Crystal record: CGe11Si2 (R3m)

CGe11Si2 was modelled from SnGe11Si2 (R3m; itself made from Ge by substitution) by replacing Sn by C.

How was it computed?
VASP relaxed the cell in r2SCAN, with PBE PAW potentials (C, Si, Ge_d), a 520 eV cutoff, Gaussian smearing of 0.1 eV. A copy was also relaxed with the machine-learned potential PET-OMat-S.

Computing times, on virtual CPUs of a shared Intel Xeon server
Method | k-points | One run
r2SCAN (VASP) | 9×9×9 | 4.2 min on 16 CPUs
PET-OMat-S | n/a | under 1 s on 1 CPU
One run is the wall time to compute the 14-atom cell from scratch, at fixed geometry with those k-points, plus any analysis of its bands, orbitals and charges, which differs between methods.

The formation energy's elemental references include diamond-cubic C. The density of states is a broadened average over interpolated bands, and can be 20% or more from the value at the Fermi level itself.

Where are the atoms?
The crystal is trigonal (R3m). Its primitive cell in POSCAR format:
CGe11Si2
1.0
1.9478 3.3738 0
-1.9478 3.3738 0
0 -2.2492 22.2583
Si Ge C
2 11 1
Direct
0.8954 0.8954 0.6863
0.1807 0.1807 0.542
0.9959 0.9959 0.9877
0.3159 0.3159 0.9476
0.6109 0.6109 0.8327
0.574 0.574 0.7221
0.8594 0.8594 0.5783
0.1448 0.1448 0.4344
0.4651 0.4651 0.3953
0.4285 0.4285 0.2854
0.7488 0.7488 0.2464
0.7122 0.7122 0.1365
0.0324 0.0324 0.0971
0.2861 0.2861 0.8583

What is known of its stability?
At 0 K, PET-OMat-S finds no imaginary vibration in a supercell of 56 atoms. In r2SCAN it is unstable against its elements.

What does the calculation predict?
Method | Formation energy (eV/atom) | Volume per atom (Å³) | Bulk modulus (GPa) | Density of states within 0.4 eV of E_F (states/eV per atom)
r2SCAN | 0.202 | 20.90 | n/a | 0.06
PET-OMat-S | 0.202 | 21.65 | 66 | n/a

It has no band gap in r2SCAN, and the states at the Fermi level are mainly Ge p.